Computed properties of Sr2LaFeRu2O9 (P-3m1)

This crystal was derived from Sr2LaFe3O9 (P-3m1) by replacing 66.7% of the Fe by Ru in an ordered pattern.

r2SCAN: meta-GGA DFT, gave the structure
HSE06: hybrid DFT, relaxed for itself
PBEsol: plane-wave DFT, relaxed for itself
MACE-MPA-0: machine-learned potential, relaxed for itself

Computing times, on virtual CPUs of a shared AMD EPYC server
Method | k-points | One run
r2SCAN | 7×7×5 | 2.3 min on 1 CPU
PBEsol | 7×7×5 | 96 s on 1 CPU
r2SCAN+rVV10 | 7×7×5 | 94 s on 4 CPUs
HSE06 | 7×7×5 | 62 s on 16 CPUs
MACE-MPA-0 | n/a | under 1 s on 1 CPU
PBEsol+DMFT (w2dynamics) | 8×8×6 | not given
One run is the wall time to compute the 15-atom cell from scratch, at fixed geometry with those k-points, plus any analysis of its bands, orbitals and charges, which differs between methods. DMFT's k-points and times are for primitive cells, which can have fewer atoms, and one run covers its bands and all the iterations of its loop.

A machine-learned potential finds that this structure, once disturbed, distorts and gains at least 18 meV per atom. HSE06 tends to make a metal's bands too wide and its moments too large, so a GGA is often nearer to measurement. The density of states is a broadened average over interpolated bands, and can be 20% or more from the value at the Fermi level itself. Bulk Sr2LaFeRu2O9 was computed with parallel spins. At its relaxed geometry under PBEsol, one antiparallel start ends about 35 meV per magnetic atom higher, and no other order was tried.

Trigonal, P-3m1 (No. 164), with a = 5.568 Å, c = 6.802 Å
O 3e (0, 1/2, 0), 6i (0.3293, 0.1647, 0.326)
Fe 1b (0, 0, 1/2)
Ru 2d (2/3, 1/3, 0.168)
Sr 2d (1/3, 2/3, 0.342)
La 1a (0, 0, 0)

At 0 K, r2SCAN finds it unstable, with imaginary vibration at the zone centre (down to 133i cm⁻¹).

Property | r2SCAN | HSE06 | PBEsol | MACE-MPA-0
Formation energy (eV/atom) | −2.287 | −2.130 | −2.058 | n/a
Spin moment per atom (μB) | 0.60 | 0.60 | 0.60 | n/a
Volume per atom (Å³) | 12.17 | 12.04 | 11.97 | 12.60
Bulk modulus (GPa) | n/a | n/a | 184 | n/a
Density of states within 0.4 eV of E_F (states/eV per atom) | 0.19 | 0.11 | 0.37 | n/a
Shear modulus (GPa) | n/a | n/a | 83 | n/a

It has no band gap in r2SCAN, and the states at the Fermi level are mainly Ru d and O p. It has none in HSE06 either. Dynamical mean-field theory (PBEsol+DMFT in w2dynamics; U = 7.2 eV and J = 0.82 eV on Fe d; U = 4.8 eV and J = 0.62 eV on Ru d; a static U of 8 eV on O p; no 4f states) describes the paramagnet at 600 K. Such results depend on U and J, and some true Mott insulators stay metals. The paramagnet is a metal whose carriers scatter off the localised d electrons of Fe, so no mass enhancement is given. It has unscreened d moments of up to 4.6 μB.